Crystal record: CoNiF4 (P21/c)

The starting structure is that of NiF2 (P4_2/mnm), with 1/2 of the Ni replaced by Co in one ordered arrangement.

How was it computed?
PBEsol: plane-wave DFT (VASP), gave the structure
SevenNet-l3i5: machine-learned potential, relaxed for itself

Computing times, on virtual CPUs of a shared server
Method | k-points | One run
PBEsol (VASP) | 5×5×5 | 2.4 min on 12 CPUs
SevenNet-l3i5 | n/a | under 1 s on 1 CPU
One run is the wall time to compute the 12-atom cell from scratch, at fixed geometry with those k-points, plus any analysis of its bands, orbitals and charges, which differs between methods.

Bulk CoNiF4 was computed with one antiparallel order, which can lower its symmetry. At its relaxed geometry under PBEsol, the parallel order ends about 40 meV per magnetic atom higher, and no other order was tried.

Where are the atoms?
The crystal is monoclinic, P21/c (No. 14), with a = 5.567 Å, b = 4.641 Å, c = 5.574 Å, β = 112.6°. Its sites are F 4e (0.346, 0.196, 0.146), 4e (0.150, 0.801, 0.344); Co 2d (1/2, 0, 1/2); Ni 2a (0, 0, 0). Co has 6 F at 1.98 to 2.04 Å; Ni has 6 F at 1.99 to 2.00 Å.

What does the calculation predict?
Band gap (eV): PBEsol gives 0.37
Formation energy (eV/atom): PBEsol gives −1.659
Volume per atom (Å³): PBEsol gives 11.08, SevenNet-l3i5 gives 11.88
Bulk modulus (GPa): SevenNet-l3i5 gives 100

In PBEsol the gap is nearly direct; the valence edge is mainly Co d; the conduction edge is mainly Co d.

What is known of its stability?
At 0 K, SevenNet-l3i5 finds no imaginary vibration in a supercell of 24 atoms.